Relaxed structures: Fe15PdB8

A second Pd atom was put on Fe sites at different distances from the first, in Pd-doped Fe2B. All runs used one cell of 24 atoms, in which the atoms and the lattice relaxed.

Fe15PdB8 (Imm2), spin-polarized, relaxed in r2SCAN:
{"group": "Imm2", "cell": {"a": 7.244, "b": 8.526, "c": 7.254}, "sites": [["B", "8e", 0.2458, 0.1363, 0.7515], ["B", "8e", 0.2497, 0.1277, 0.2497], ["Fe", "2a", 0, 0, 0.1642], ["Fe", "2a", 0, 0, 0.8298], ["Fe", "2b", 0, 0.5, 0.8255], ["Fe", "4c", 0.1662, 0, 0.4985], ["Fe", "4c", 0.1693, 0.5, 0.5028], ["Fe", "4d", 0, 0.2423, 0.3378], ["Fe", "4d", 0, 0.2512, 0.6663], ["Fe", "8e", 0.167, 0.2497, 0.9989], ["Pd", "2b", 0, 0.5, 0.1693]]}

Fe15PdB8 (Imm2), spin-polarized, relaxed in PBEsol:
{"group": "Imm2", "cell": {"a": 7.093, "b": 8.413, "c": 7.11}, "sites": [["B", "8e", 0.2435, 0.1344, 0.752], ["B", "8e", 0.2496, 0.1272, 0.2496], ["Fe", "2a", 0, 0, 0.1647], ["Fe", "2a", 0, 0, 0.833], ["Fe", "2b", 0, 0.5, 0.8219], ["Fe", "4c", 0.1643, 0, 0.4992], ["Fe", "4c", 0.1687, 0.5, 0.5025], ["Fe", "4d", 0, 0.2429, 0.3389], ["Fe", "4d", 0, 0.2502, 0.6649], ["Fe", "8e", 0.1662, 0.2492, 0.9992], ["Pd", "2b", 0, 0.5, 0.1657]]}

Fe7PdB4 (Immm), close pair, spin-polarized, relaxed in r2SCAN:
{"group": "Immm", "cell": {"a": 7.273, "b": 7.305, "c": 8.622}, "sites": [["B", "16o", 0.2465, 0.2523, 0.1365], ["Fe", "4e", 0.1663, 0, 0], ["Fe", "4f", 0.1704, 0, 0.5], ["Fe", "4g", 0, 0.333, 0], ["Fe", "8l", 0, 0.1615, 0.2423], ["Fe", "8m", 0.167, 0.5, 0.2486], ["Pd", "4h", 0, 0.3236, 0.5]]}

Fe7PdB4 (Immm), close pair, spin-polarized, relaxed in PBEsol:
{"group": "Immm", "cell": {"a": 7.117, "b": 7.172, "c": 8.544}, "sites": [["B", "16o", 0.2446, 0.2526, 0.1359], ["Fe", "4e", 0.1633, 0, 0], ["Fe", "4f", 0.1736, 0, 0.5], ["Fe", "4g", 0, 0.3334, 0], ["Fe", "8l", 0, 0.1611, 0.2422], ["Fe", "8m", 0.1668, 0.5, 0.2487], ["Pd", "4h", 0, 0.3216, 0.5]]}

Fe7PdB4 (Imma), middle pair, spin-polarized, relaxed in r2SCAN:
{"group": "Imma", "cell": {"a": 7.274, "b": 8.579, "c": 7.335}, "sites": [["B", "8g", 0.25, 0.102, 0.25], ["B", "8g", 0.25, 0.1248, 0.75], ["Fe", "4e", 0, 0.25, 0.8324], ["Fe", "8f", 0.1679, 0, 0], ["Fe", "8h", 0, 0.012, 0.6626], ["Fe", "8i", 0.1676, 0.25, 0.5042], ["Pd", "4e", 0, 0.25, 0.1749]]}

Fe7PdB4 (Imma), middle pair, spin-polarized, relaxed in PBEsol:
{"group": "Imma", "cell": {"a": 7.111, "b": 8.548, "c": 7.17}, "sites": [["B", "8g", 0.25, 0.1043, 0.25], ["B", "8g", 0.25, 0.1214, 0.75], ["Fe", "4e", 0, 0.25, 0.8235], ["Fe", "8f", 0.1671, 0, 0], ["Fe", "8h", 0, 0.0069, 0.6612], ["Fe", "8i", 0.1679, 0.25, 0.5045], ["Pd", "4e", 0, 0.25, 0.1685]]}

Fe7PdB4 (Amm2), far pair, spin-polarized, relaxed in r2SCAN:
{"group": "Amm2", "cell": {"a": 4.284, "b": 7.284, "c": 7.319}, "sites": [["B", "8f", 0.2732, 0.2469, 0.249], ["Fe", "2a", 0, 0, 0.177], ["Fe", "2b", 0.5, 0, 0.334], ["Fe", "2b", 0.5, 0, 0.654], ["Fe", "4d", 0, 0.1679, 0.4995], ["Fe", "4e", 0.5, 0.1677, 0.0026], ["Pd", "2a", 0, 0, 0.8346]]}

Fe7PdB4 (Amm2), far pair, spin-polarized, relaxed in PBEsol:
{"group": "Amm2", "cell": {"a": 4.249, "b": 7.13, "c": 7.178}, "sites": [["B", "8f", 0.2721, 0.2449, 0.7485], ["Fe", "2a", 0, 0, 0.679], ["Fe", "2b", 0.5, 0, 0.1547], ["Fe", "2b", 0.5, 0, 0.8344], ["Fe", "4d", 0, 0.1656, 0.9988], ["Fe", "4e", 0.5, 0.1667, 0.5019], ["Pd", "2a", 0, 0, 0.3364]]}
